Relaxed structures: GeSnO4

One point defect at a time was put into GeSnO4: Sn vacancy; Ge vacancy; Li interstitial. The perfect cell has 36 atoms. Its lattice was held, and the atoms relaxed.

A neutral Sn vacancy in GeSnO4 (P21/c), 36-atom cell, spin-polarized, relaxed in PBE:
{"group": "P-1", "cell": {"a": 7.259, "b": 7.27, "c": 7.743, "alpha": 86.98, "beta": 86.81, "gamma": 78.83}, "sites": [["Ge", "1a", 0, 0, 0], ["Ge", "1c", 0, 0.5, 0], ["Ge", "2i", 0.3269, 0.8372, 0.3269], ["Ge", "2i", 0.3278, 0.3423, 0.3332], ["O", "2i", 0.0506, 0.7386, 0.9119], ["O", "2i", 0.0878, 0.898, 0.227], ["O", "2i", 0.0972, 0.3007, 0.439], ["O", "2i", 0.1219, 0.4159, 0.7881], ["O", "2i", 0.2111, 0.9098, 0.5468], ["O", "2i", 0.2318, 0.0295, 0.9122], ["O", "2i", 0.2451, 0.4374, 0.1094], ["O", "2i", 0.2822, 0.5895, 0.4214], ["O", "2i", 0.3964, 0.0786, 0.2828], ["O", "2i", 0.4233, 0.2274, 0.557], ["O", "2i", 0.4321, 0.6257, 0.7624], ["O", "2i", 0.4548, 0.7531, 0.1275], ["Sn", "1e", 0.5, 0.5, 0], ["Sn", "2i", 0.1652, 0.6633, 0.6646], ["Sn", "2i", 0.177, 0.1567, 0.6743]]}

A neutral Ge vacancy in GeSnO4 (P21/c), 36-atom cell, spin-polarized, relaxed in PBE:
{"group": "P-1", "cell": {"a": 7.259, "b": 7.27, "c": 7.743, "alpha": 86.98, "beta": 86.81, "gamma": 78.83}, "sites": [["Ge", "1a", 0, 0, 0], ["Ge", "2i", 0.3325, 0.8309, 0.336], ["Ge", "2i", 0.3432, 0.327, 0.3347], ["O", "2i", 0.0227, 0.7757, 0.8936], ["O", "2i", 0.0905, 0.88, 0.221], ["O", "2i", 0.1042, 0.3007, 0.4329], ["O", "2i", 0.1432, 0.411, 0.7863], ["O", "2i", 0.2039, 0.9124, 0.5446], ["O", "2i", 0.2398, 0.0274, 0.899], ["O", "2i", 0.2526, 0.4411, 0.1251], ["O", "2i", 0.2871, 0.5885, 0.4208], ["O", "2i", 0.3832, 0.0731, 0.2462], ["O", "2i", 0.4198, 0.6387, 0.767], ["O", "2i", 0.4275, 0.2207, 0.5539], ["O", "2i", 0.4568, 0.7517, 0.1226], ["Sn", "1d", 0.5, 0, 0], ["Sn", "1e", 0.5, 0.5, 0], ["Sn", "2i", 0.1554, 0.6617, 0.6713], ["Sn", "2i", 0.1701, 0.1662, 0.6673]]}

A neutral Li interstitial in GeSnO4 (P21/c), 36-atom cell, relaxed in PBE:
37
Lattice="5.5373 4.6918 0.1192 2.238 -4.6918 -5.0821 -3.2993 4.6918 -5.2013" pbc="T T T"
O 0.457 0.852 -9.564
O 4.521 3.645 -8.581
O 1.804 3.224 -8.326
Sn 0.57 -0.065 -7.719
Ge 3.286 2.292 -7.615
O -0.651 1.471 -7.069
O 4.871 1.509 -6.915
O 2.146 0.985 -6.771
O 2.169 5.741 -6.694
O -2.073 3.361 -6.104
O 3.368 -1.326 -5.97
O 3.397 3.321 -5.97
O 0.674 -0.827 -5.813
O 0.695 3.842 -5.831
Sn -0.467 2.289 -5.198
Ge 2.208 -4.544 -5.085
Ge 2.226 0.002 -5.097
Ge 2.243 4.546 -5.108
Li 2.223 7.039 -5.101
Sn 4.918 -2.287 -4.996
Sn 4.994 2.348 -5.037
O 3.778 0.829 -4.381
O 3.691 5.57 -4.384
O 1.084 1.329 -4.224
O 0.988 6.025 -4.209
O 6.591 1.373 -4.104
O 2.307 -0.983 -3.424
O 2.284 3.674 -3.419
O -0.419 3.146 -3.309
O 5.119 3.186 -3.159
Ge 1.167 -2.289 -2.58
Ge 1.107 2.347 -2.556
Sn 3.882 0.068 -2.475
Sn 3.876 4.693 -2.496
O 2.632 1.548 -1.803
O -0.07 1.02 -1.693
O 4.06 3.815 -0.609
